Relaxed structures: Sn5ZnO6

In Sn5ZnO6, every Zn atom was replaced by Mg, Cu or Cd. Each began in the structure of Sn5ZnO6, and the atoms and the lattice relaxed within its symmetry.

Sn5MgO6 (Pm), relaxed in r2SCAN+D3(BJ) (VASP):
{"group": "Pm", "cell": {"a": 6.07, "b": 3.82, "c": 8.963, "beta": 95.74}, "sites": [["Mg", "1b", 0.9365, 0.5, 0.9673], ["O", "1a", 0.018, 0, 0.004], ["O", "1a", 0.308, 0, 0.6523], ["O", "1a", 0.6516, 0, 0.3329], ["O", "1b", 0.1694, 0.5, 0.8253], ["O", "1b", 0.4858, 0.5, 0.4963], ["O", "1b", 0.8263, 0.5, 0.169], ["Sn", "1a", 0.3272, 0, 0.9002], ["Sn", "1a", 0.6404, 0, 0.5751], ["Sn", "1a", 0.9867, 0, 0.249], ["Sn", "1b", 0.1505, 0.5, 0.5801], ["Sn", "1b", 0.4995, 0.5, 0.2486]]}

Sn5CuO6 (Pm), relaxed in PBE+D3(BJ) (VASP):
{"group": "Pm", "cell": {"a": 5.97, "b": 3.957, "c": 8.777, "beta": 95.8}, "sites": [["Cu", "1b", 0.9478, 0.5, 0.9722], ["O", "1a", 0.314, 0, 0.6549], ["O", "1a", 0.6419, 0, 0.3241], ["O", "1a", 0.9867, 0, 0.9918], ["O", "1b", 0.1772, 0.5, 0.8305], ["O", "1b", 0.497, 0.5, 0.5003], ["O", "1b", 0.8267, 0.5, 0.1697], ["Sn", "1a", 0.3296, 0, 0.91], ["Sn", "1a", 0.6537, 0, 0.5764], ["Sn", "1a", 0.9829, 0, 0.2447], ["Sn", "1b", 0.1547, 0.5, 0.5807], ["Sn", "1b", 0.4879, 0.5, 0.2447]]}

Sn5CdO6 (Pm), relaxed in r2SCAN+D3(BJ) (VASP):
{"group": "Pm", "cell": {"a": 6.025, "b": 3.83, "c": 8.918, "beta": 96.69}, "sites": [["Cd", "1b", 0.8485, 0.5, 0.9231], ["O", "1a", 0.0185, 0, 0.0024], ["O", "1a", 0.3192, 0, 0.6539], ["O", "1a", 0.6587, 0, 0.3431], ["O", "1b", 0.1864, 0.5, 0.8229], ["O", "1b", 0.5022, 0.5, 0.5069], ["O", "1b", 0.8254, 0.5, 0.1772], ["Sn", "1a", 0.3249, 0, 0.9062], ["Sn", "1a", 0.6528, 0, 0.5835], ["Sn", "1a", 0.9955, 0, 0.2436], ["Sn", "1b", 0.1632, 0.5, 0.5802], ["Sn", "1b", 0.5048, 0.5, 0.257]]}

Sn5CdO6 (Pm), held on the lattice of Sn5ZnO6, relaxed in r2SCAN+D3(BJ) (VASP):
{"group": "Pm", "cell": {"a": 6.059, "b": 3.842, "c": 8.929, "beta": 95.64}, "sites": [["Cd", "1b", 0.8501, 0.5, 0.9244], ["O", "1a", 0.0171, 0, 0.0018], ["O", "1a", 0.3184, 0, 0.6535], ["O", "1a", 0.6576, 0, 0.3425], ["O", "1b", 0.1871, 0.5, 0.8229], ["O", "1b", 0.5035, 0.5, 0.5073], ["O", "1b", 0.8263, 0.5, 0.1779], ["Sn", "1a", 0.3234, 0, 0.9048], ["Sn", "1a", 0.6515, 0, 0.5826], ["Sn", "1a", 0.9938, 0, 0.2431], ["Sn", "1b", 0.1651, 0.5, 0.581], ["Sn", "1b", 0.506, 0.5, 0.2581]]}

Sn5CdO6 (Pm), held on the lattice of Sn5ZnO6, relaxed in PBE+D3(BJ) (VASP):
{"group": "Pm", "cell": {"a": 6.054, "b": 3.903, "c": 8.942, "beta": 96.56}, "sites": [["Cd", "1b", 0.8505, 0.5, 0.923], ["O", "1a", 0.0134, 0, 0], ["O", "1a", 0.3191, 0, 0.6537], ["O", "1a", 0.6551, 0, 0.3413], ["O", "1b", 0.19, 0.5, 0.824], ["O", "1b", 0.5062, 0.5, 0.5085], ["O", "1b", 0.8247, 0.5, 0.1773], ["Sn", "1a", 0.3267, 0, 0.9072], ["Sn", "1a", 0.6554, 0, 0.5843], ["Sn", "1a", 0.9929, 0, 0.2442], ["Sn", "1b", 0.1646, 0.5, 0.5799], ["Sn", "1b", 0.5014, 0.5, 0.2567]]}
